Computed properties of Cu4ZnHgSn2Se4Te4 (Amm2)

Cu4ZnHgSn2Se4Te4 was modelled from Cu2HgSnSe2Te2 (Fmm2) by replacing 50% of the Hg by Zn in an ordered pattern.

Method
The geometry is from r2SCAN (VASP, 500 eV cutoff) under symmetry constraints. Values from PBEsol (VASP) and the machine-learned potential MACE-MPA-0 follow a separate relaxation.

Computing times, on virtual CPUs of a shared Intel Xeon server
Method | k-points | One run
r2SCAN (VASP) | 5×5×4 | not given
r2SCAN (GPAW) | 5×5×4 | 29 min on 8 CPUs
PBEsol (VASP) | 5×5×4 | not given
TM (VASP) | 5×5×4 | not given
HSE06 (VASP) | 6×6×4 | not given
MACE-MPA-0 | n/a | under 1 s on 1 CPU
One run is the wall time to compute the 16-atom cell from scratch, at fixed geometry with those k-points, plus any analysis of its bands, orbitals and charges, which differs between methods. HSE06 (VASP) takes its exact exchange from every second k-point along each axis.

The density of states is a broadened average over interpolated bands, and can be 20% or more from the value at the Fermi level itself.

Structure
The crystal is orthorhombic (Amm2). Its primitive cell in POSCAR format:
Cu4ZnHgSn2Se4Te4
1.0
0 4.2208 -5.939
0 4.2208 5.939
8.5085 0 0
Cu Se Sn Te Zn Hg
4 4 2 4 1 1
Direct
0.7548 0.7518 0.2543
0.2482 0.2452 0.7457
0.2482 0.2452 0.2543
0.7548 0.7518 0.7457
0.3621 0.1471 0.5
0.8407 0.6477 0
0.8529 0.6379 0.5
0.3523 0.1593 0
0.2353 0.7647 0.5
0.7318 0.2682 0
0.8749 0.1251 0.7388
0.3846 0.6154 0.2519
0.8749 0.1251 0.2612
0.3846 0.6154 0.7481
0.7298 0.2702 0.5
0.2335 0.7665 0

Properties
Method | Formation energy (eV/atom) | Volume per atom (Å³) | Bulk modulus (GPa) | Density of states within 0.4 eV of E_F (states/eV per atom)
r2SCAN | −0.298 | 26.66 | n/a | 0.16
PBEsol | −0.210 | 26.08 | n/a | 0.19
MACE-MPA-0 | −0.267 | 27.62 | 46 | n/a

It has no band gap in r2SCAN, and the states at the Fermi level are mainly Cu d and Te p.

Stability
At 0 K, MACE-MPA-0 finds no imaginary vibration at the zone centre. Its r2SCAN energy of mixing from Cu2HgSnSe2Te2 and Cu2ZnSnSe2Te2 in the Fmm2 structure is +4 meV/atom.